Hexagonal BaIn2 from first principles

BaIn2 was derived from BaAg2 (Imma) by replacing Ag by In.

Method
Structure relaxed by PBEsol in the program VASP. Relaxed separately: the machine-learned potential PET-OMAD-S.

Computing times, on virtual CPUs of a shared Intel Xeon server
Method | k-points | One run
PBEsol (VASP) | 9×9×9 | 88 s on 1 CPU
PET-OMAD-S | n/a | under 1 s on 1 CPU
One run is the wall time to compute the 3-atom cell from scratch, at fixed geometry with those k-points, plus any analysis of its bands, orbitals and charges, which differs between methods.

A machine-learned potential finds that this structure, once disturbed, distorts and gains at least 41 meV per atom. The Fermi velocity is from interpolated bands, which at times puts it 10 to 20% too low. The density of states is a broadened average over interpolated bands, and can be 20% or more from the value at the Fermi level itself.

Properties
Property | Method and value
Formation energy (eV/atom) | PBEsol gives −0.452, PET-OMAD-S gives −0.443
Volume per atom (Å³) | PBEsol gives 32.16, PET-OMAD-S gives 33.07
Bulk modulus (GPa) | PBEsol gives 29, PET-OMAD-S gives 28
Density of states at E_F (states/eV per atom) | PBEsol gives 0.69
Shear modulus (GPa) | PBEsol gives 19, PET-OMAD-S gives 16
Debye temperature from elasticity (K) | PBEsol gives 180, PET-OMAD-S gives 168
Highest phonon at Γ (cm⁻¹) | PBEsol gives 144, PET-OMAD-S gives 142
Mean Fermi velocity (10⁵ m/s) | PBEsol gives 5.6

It has no band gap in PBEsol, and the states at the Fermi level are mainly In p and Ba d. r2SCAN in the program VASP has no result, as it relaxes the crystal to another structure. The hybrid HSE06 in the program VASP has no result, as it relaxes the crystal to another structure.

Stability
At 0 K, PBEsol finds no imaginary vibration at the zone centre, though PET-OMAD-S finds it unstable, with imaginary vibration in a supercell of 48 atoms (down to 68i cm⁻¹).

Structure
The crystal is hexagonal (P6/mmm). Its primitive cell in fractional coordinates:
a, b, c = 5.11, 5.11, 4.266 Å; α, β, γ = 90°, 90°, 119.99°
In 0.6667 0.3333 0
In 0.3333 0.6667 0
Ba 0 0 0.5